Relaxed structures: CuInAl4O8

In CuInAl4O8, a fraction x of the Al atoms was replaced by Ga. Every composition used one cell of 14 atoms with 4 of these sites, and the atoms and the lattice relaxed.

CuInAl4O8 (F-43m), relaxed in r2SCANh (VASP):
{"group": "F-43m", "cell": {"a": 8.196}, "sites": [["Al", "16e", 0.1285, 0.1285, 0.1285], ["Cu", "4b", 0, 0, 0.5], ["In", "4d", 0.25, 0.25, 0.75], ["O", "16e", 0.107, 0.107, 0.893], ["O", "16e", 0.1419, 0.1419, 0.3581]]}

CuInAl3GaO8 (R3m), relaxed in PBEsol (our DFT code):
{"group": "R3m", "cell": {"a": 5.81, "c": 14.597}, "sites": [["Al", "9b", 0.1708, 0.3416, 0.9576], ["Cu", "3a", 0, 0, 0.4919], ["Ga", "3a", 0, 0, 0.1292], ["In", "3a", 0, 0, 0.7537], ["O", "3a", 0, 0, 0.3577], ["O", "3a", 0, 0, 0.8939], ["O", "9b", 0.0349, 0.5174, 0.884], ["O", "9b", 0.1877, 0.3754, 0.6997]]}

CuInAl2Ga2O8 (Imm2), relaxed in PBEsol (our DFT code):
{"group": "Imm2", "cell": {"a": 5.807, "b": 6.01, "c": 8.332}, "sites": [["Al", "4c", 0.2447, 0.5, 0.3729], ["Cu", "2a", 0, 0, 0.4775], ["Ga", "4d", 0, 0.2573, 0.1296], ["In", "2b", 0, 0.5, 0.7589], ["O", "4c", 0.2227, 0, 0.1056], ["O", "4c", 0.2293, 0.5, 0.1435], ["O", "4d", 0, 0.2091, 0.8882], ["O", "4d", 0, 0.2893, 0.3669]]}

CuInAl2Ga2O8 (Imm2), relaxed in r2SCANh (VASP):
{"group": "Imm2", "cell": {"a": 5.783, "b": 5.99, "c": 8.312}, "sites": [["Al", "4c", 0.2441, 0.5, 0.3727], ["Cu", "2a", 0, 0, 0.4788], ["Ga", "4d", 0, 0.2572, 0.1293], ["In", "2b", 0, 0.5, 0.7584], ["O", "4c", 0.2229, 0, 0.1054], ["O", "4c", 0.228, 0.5, 0.145], ["O", "4d", 0, 0.2096, 0.8883], ["O", "4d", 0, 0.2906, 0.3656]]}

CuInAlGa3O8 (R3m), relaxed in PBEsol (our DFT code):
{"group": "R3m", "cell": {"a": 5.999, "c": 14.32}, "sites": [["Al", "3a", 0, 0, 0.8727], ["Cu", "3a", 0, 0, 0.4892], ["Ga", "9b", 0.0089, 0.5045, 0.3764], ["In", "3a", 0, 0, 0.2553], ["O", "3a", 0, 0, 0.1112], ["O", "3a", 0, 0, 0.6365], ["O", "9b", 0.0482, 0.5241, 0.6277], ["O", "9b", 0.1879, 0.3759, 0.4576]]}
